Gd3AuCu2 (Fd-3m)

The starting structure is that of Zr3Cu2Zn (Fd-3m), with Zr replaced by Gd, and Zn replaced by Au.

VASP relaxed the atoms and the lattice in PBE+U, with PBE PAW potentials (Cu, Gd, Au), a 520 eV cutoff, Gaussian smearing of 0.1 eV, U = 6 eV on Gd f and 4×4×4 k-points along the computed cell's own vectors. The spins are collinear and spin–orbit coupling is left out, so no moment has an orbital part. An atom's moment is the part within a sphere round it, so the atoms' moments needn't add up to the cell's. In a test, a search of spin orders like the one below ended with antiparallel spins for three in four known antiferromagnets, and with parallel ones for seven in eight ferromagnets.

Computing times, on virtual CPUs of a shared server
Method | k-points | Work | Runs | Total CPU time
PBE+U (VASP) | 4×4×4 | 1 cell of 24 atoms, relaxed | 4 | 46 h
A total includes any relaxation, mostly from another method's geometry, and further runs for band edges, spin states, other properties or references, whose cells and meshes can differ.

The PBE+U formation energy is against the pure elements, each relaxed by the same method, and has no fitted corrections. In a test on known compounds, such values lay typically 0.05 eV per atom from measured enthalpies, and over 0.18 in one case of ten. It doesn't show whether the crystal is stable against other compounds.

Property | Method and value
Net spin moment of the 24-atom cell | PBE+U gives 92.18 μB
Formation energy | PBE+U gives −0.265 eV/atom
Volume | PBE+U gives 22.40 Å³ per atom

In PBE+U the state given has parallel spins, and no gap or one of under 0.1 eV. Its spins started with sizes of 7 μB on Gd. The crystal was first relaxed from a start with parallel spins, and two other patterns of signs were then tried at that geometry. The first state is the one given. The nearest other had antiparallel spins that don't cancel, with a net moment of 77.22 μB for this cell, and lay 9 meV per atom of Gd above it. So small a difference leaves the true order open. The relaxation kept the symmetry of the atoms and their starting spins. Any distortions of under 0.02 Å were then averaged out.

The crystal is cubic, Fd-3m (No. 227, origin choice 1), with a = 12.908 Å. These and the sites are of the conventional cell, and the computed one has 24 atoms.

Element | Site | Position | Spin moment in PBE+U (μB)
Cu | 32e | 0.0777, 0.0777, 0.4223 | 0.01
Gd | 48f | 0, 0, 0.2022 | 7.09
Au | 16d | 0.1250, 0.1250, 0.6250 | 0.01